Relaxed structures: SrMoS4

Biaxial strain was applied to SrMoS4 in the (001) plane. Positive strain is tensile. Indices refer to the conventional cell of the ordered crystal (I41/amd). The atoms and the rest of the lattice relaxed, so that the only stress is the imposed one.

SrMoS4 (I41/amd), +1.5% biaxial strain in the (001) plane, relaxed in HSE06 (VASP):
{"group": "I4_1/amd", "origin": 2, "cell": {"a": 9.751, "c": 7.583}, "sites": [["Mo", "4b", 0, 0.25, 0.375], ["S", "16h", 0, 0.0705, 0.2055], ["Sr", "4a", 0, 0.25, 0.875]]}

SrMoS4 (I41/amd), +1.5% biaxial strain in the (001) plane, relaxed in PBEsol (GPAW):
{"group": "I4_1/amd", "origin": 2, "cell": {"a": 9.591, "c": 7.496}, "sites": [["Mo", "4b", 0, 0.25, 0.375], ["S", "16h", 0, 0.0664, 0.2033], ["Sr", "4a", 0, 0.25, 0.875]]}

SrMoS4 (I41/amd), +1.5% biaxial strain in the (001) plane, relaxed in r2SCAN (VASP):
{"group": "I4_1/amd", "origin": 2, "cell": {"a": 9.685, "c": 7.63}, "sites": [["Mo", "4b", 0, 0.25, 0.375], ["S", "16h", 0, 0.0681, 0.2055], ["Sr", "4a", 0, 0.25, 0.875]]}

SrMoS4 (I41/amd), +3% biaxial strain in the (001) plane, relaxed in HSE06 (VASP):
{"group": "I4_1/amd", "origin": 2, "cell": {"a": 9.895, "c": 7.543}, "sites": [["Mo", "4b", 0, 0.25, 0.375], ["S", "16h", 0, 0.0727, 0.205], ["Sr", "4a", 0, 0.25, 0.875]]}

SrMoS4 (I41/amd), +3% biaxial strain in the (001) plane, relaxed in PBEsol (GPAW):
{"group": "I4_1/amd", "origin": 2, "cell": {"a": 9.732, "c": 7.456}, "sites": [["Mo", "4b", 0, 0.25, 0.375], ["S", "16h", 0, 0.0685, 0.2029], ["Sr", "4a", 0, 0.25, 0.875]]}

SrMoS4 (I41/amd), +3% biaxial strain in the (001) plane, relaxed in r2SCAN (VASP):
{"group": "I4_1/amd", "origin": 2, "cell": {"a": 9.829, "c": 7.587}, "sites": [["Mo", "4b", 0, 0.25, 0.375], ["S", "16h", 0, 0.0702, 0.2051], ["Sr", "4a", 0, 0.25, 0.875]]}

SrMoS4 (I41/amd), +4.5% biaxial strain in the (001) plane, relaxed in HSE06 (VASP):
{"group": "I4_1/amd", "origin": 2, "cell": {"a": 10.039, "c": 7.508}, "sites": [["Mo", "4b", 0, 0.25, 0.375], ["S", "16h", 0, 0.075, 0.2044], ["Sr", "4a", 0, 0.25, 0.875]]}

SrMoS4 (I41/amd), +4.5% biaxial strain in the (001) plane, relaxed in PBEsol (GPAW):
{"group": "I4_1/amd", "origin": 2, "cell": {"a": 9.874, "c": 7.422}, "sites": [["Mo", "4b", 0, 0.25, 0.375], ["S", "16h", 0, 0.0707, 0.2025], ["Sr", "4a", 0, 0.25, 0.875]]}

SrMoS4 (I41/amd), +4.5% biaxial strain in the (001) plane, relaxed in r2SCAN (VASP):
{"group": "I4_1/amd", "origin": 2, "cell": {"a": 9.972, "c": 7.549}, "sites": [["Mo", "4b", 0, 0.25, 0.375], ["S", "16h", 0, 0.0724, 0.2046], ["Sr", "4a", 0, 0.25, 0.875]]}

SrMoS4 (I41/amd), +4.5% biaxial strain in the (001) plane, other dimensions held, relaxed in HSE06 (VASP):
{"group": "I4_1/amd", "origin": 2, "cell": {"a": 10.039, "c": 7.627}, "sites": [["Mo", "4b", 0, 0.25, 0.375], ["S", "16h", 0, 0.0757, 0.2053], ["Sr", "4a", 0, 0.25, 0.875]]}

SrMoS4 (I41/amd), +4.5% biaxial strain in the (001) plane, other dimensions held, relaxed in PBEsol (GPAW):
{"group": "I4_1/amd", "origin": 2, "cell": {"a": 9.874, "c": 7.541}, "sites": [["Mo", "4b", 0, 0.25, 0.375], ["S", "16h", 0, 0.0715, 0.2032], ["Sr", "4a", 0, 0.25, 0.875]]}

SrMoS4 (I41/amd), +4.5% biaxial strain in the (001) plane, other dimensions held, relaxed in r2SCAN (VASP):
{"group": "I4_1/amd", "origin": 2, "cell": {"a": 9.972, "c": 7.68}, "sites": [["Mo", "4b", 0, 0.25, 0.375], ["S", "16h", 0, 0.0732, 0.2055], ["Sr", "4a", 0, 0.25, 0.875]]}
